Relaxed structures: Pb3Si5C4

Hydrostatic pressure was applied to Pb3Si5C4. The atoms and the lattice relaxed at each pressure.

Pb3Si5C4 (P3m1), at 4 GPa, relaxed in PBEsol (Quantum ESPRESSO):
{"group": "P3m1", "cell": {"a": 3.309, "c": 20.568}, "sites": [["C", "1b", "1/3", "2/3", 0.7419], ["C", "1b", "1/3", "2/3", 0.821], ["C", "1c", "2/3", "1/3", 0.2605], ["C", "1c", "2/3", "1/3", 0.9413], ["Pb", "1b", "1/3", "2/3", 0.3189], ["Pb", "1b", "1/3", "2/3", 0.4778], ["Pb", "1b", "1/3", "2/3", 0.9899], ["Si", "1b", "1/3", "2/3", 0.116], ["Si", "1c", "2/3", "1/3", 0.175], ["Si", "1c", "2/3", "1/3", 0.5957], ["Si", "1c", "2/3", "1/3", 0.7097], ["Si", "1c", "2/3", "1/3", 0.8521]]}

Pb3Si5C4 (P3m1), at 8 GPa, relaxed in PBEsol (Quantum ESPRESSO):
{"group": "P3m1", "cell": {"a": 3.268, "c": 20.374}, "sites": [["C", "1b", "1/3", "2/3", 0.7409], ["C", "1b", "1/3", "2/3", 0.8203], ["C", "1c", "2/3", "1/3", 0.262], ["C", "1c", "2/3", "1/3", 0.9409], ["Pb", "1b", "1/3", "2/3", 0.3211], ["Pb", "1b", "1/3", "2/3", 0.4775], ["Pb", "1b", "1/3", "2/3", 0.9904], ["Si", "1b", "1/3", "2/3", 0.1161], ["Si", "1c", "2/3", "1/3", 0.1762], ["Si", "1c", "2/3", "1/3", 0.5947], ["Si", "1c", "2/3", "1/3", 0.7086], ["Si", "1c", "2/3", "1/3", 0.8514]]}

Pb3Si5C4 (P3m1), at 12 GPa, relaxed in PBEsol (Quantum ESPRESSO):
{"group": "P3m1", "cell": {"a": 3.231, "c": 20.218}, "sites": [["C", "1b", "1/3", "2/3", 0.74], ["C", "1b", "1/3", "2/3", 0.8198], ["C", "1c", "2/3", "1/3", 0.2631], ["C", "1c", "2/3", "1/3", 0.9405], ["Pb", "1b", "1/3", "2/3", 0.3229], ["Pb", "1b", "1/3", "2/3", 0.4774], ["Pb", "1b", "1/3", "2/3", 0.9908], ["Si", "1b", "1/3", "2/3", 0.1161], ["Si", "1c", "2/3", "1/3", 0.1772], ["Si", "1c", "2/3", "1/3", 0.5939], ["Si", "1c", "2/3", "1/3", 0.7077], ["Si", "1c", "2/3", "1/3", 0.8508]]}
